Relaxed structures: HfFe2

In HfFe2, one Fe atom in 16 was replaced by Mn, Zn or Mo. All runs used one cell of 24 atoms, in which the atoms and the lattice relaxed.

Mn substituting for Fe in HfFe2 (Fd-3m), 1 in 16, spin-polarized, relaxed in PBE (Quantum ESPRESSO):
{"group": "R-3m", "cell": {"a": 9.881, "c": 12.141}, "sites": [["Fe", "9e", 0, 0.5, 0], ["Fe", "18g", 0, 0.2499, 0.5], ["Fe", "18h", 0.0833, 0.1666, 0.1672], ["Hf", "6c", 0, 0, 0.3753], ["Hf", "18h", 0, 0.5, 0.375], ["Mn", "3a", 0, 0, 0]]}

Zn substituting for Fe in HfFe2 (Fd-3m), 1 in 16, spin-polarized, relaxed in PBE (Quantum ESPRESSO):
{"group": "R-3m", "cell": {"a": 9.891, "c": 12.157}, "sites": [["Fe", "9e", 0, 0.5, 0], ["Fe", "18g", 0, 0.2502, 0.5], ["Fe", "18h", 0.084, 0.1681, 0.17], ["Hf", "6c", 0, 0, 0.3763], ["Hf", "18h", 0.0029, 0.5015, 0.3756], ["Zn", "3a", 0, 0, 0]]}

Mo substituting for Fe in HfFe2 (Fd-3m), 1 in 16, spin-polarized, relaxed in PBE (Quantum ESPRESSO):
{"group": "R-3m", "cell": {"a": 9.935, "c": 12.205}, "sites": [["Fe", "9e", 0, 0.5, 0], ["Fe", "18g", 0, 0.2491, 0.5], ["Fe", "18h", 0.0846, 0.1693, 0.1684], ["Hf", "6c", 0, 0, 0.3759], ["Hf", "18h", 0.005, 0.5025, 0.375], ["Mo", "3a", 0, 0, 0]]}
